Relaxed structures: Mn2FeCo

Films of Mn2FeCo with (100) faces were cut to different thicknesses. Each has the bulk's composition, and bare surfaces. Indices refer to the conventional cell of the ordered crystal (I4/mmm). On the tetragonal axes of the simpler crystal in which Fe and Co aren't told apart, (100) is of the type {110}. The in-plane lattice was held at the bulk's, and all atoms relaxed.

The (100) surface of Mn2FeCo (I4/mmm), 3.4 Å film, spin-polarized, relaxed in PBEsol:
8
Lattice="3.4459 0 0 0 6.8811 0 0 0 14.7229" pbc="T T F"
Fe 1.723 3.441 6.208
Mn 0 1.421 6.261
Mn 0 5.46 6.261
Co 1.723 0 7.106
Co 0 3.441 7.617
Fe 0 0 8.514
Mn 1.723 2.019 8.462
Mn 1.723 4.862 8.462

The (100) surface of Mn2FeCo (I4/mmm), 5.2 Å film, spin-polarized, relaxed in PBEsol (doubtful):
12
Lattice="3.4459 0 0 0 6.8811 0 0 0 16.4457" pbc="T T F"
Fe 1.723 3.441 6.441
Mn 0 1.694 6.499
Mn 0 5.187 6.499
Co 1.723 0 6.56
Fe 0 0 8.223
Mn 1.723 1.721 8.223
Co 0 3.441 8.223
Mn 1.723 5.16 8.223
Co 1.723 0 9.886
Mn 0 1.694 9.947
Mn 0 5.187 9.947
Fe 1.723 3.441 10.005

The (100) surface of Mn2FeCo (I4/mmm), 6.9 Å film, spin-polarized, relaxed in PBEsol (doubtful):
16
Lattice="3.4459 0 0 0 6.8811 0 0 0 18.1686" pbc="T T F"
Fe 1.723 3.441 6.417
Mn 0 1.691 6.509
Mn 0 5.19 6.509
Co 1.723 0 6.563
Fe 0 0 8.243
Mn 1.723 1.745 8.152
Co 0 3.441 8.193
Mn 1.723 5.136 8.152
Fe 1.723 3.441 9.926
Co 1.723 0 9.975
Mn 0 1.696 10.016
Mn 0 5.185 10.016
Co 0 3.441 11.605
Mn 1.723 1.75 11.659
Mn 1.723 5.131 11.659
Fe 0 0 11.752
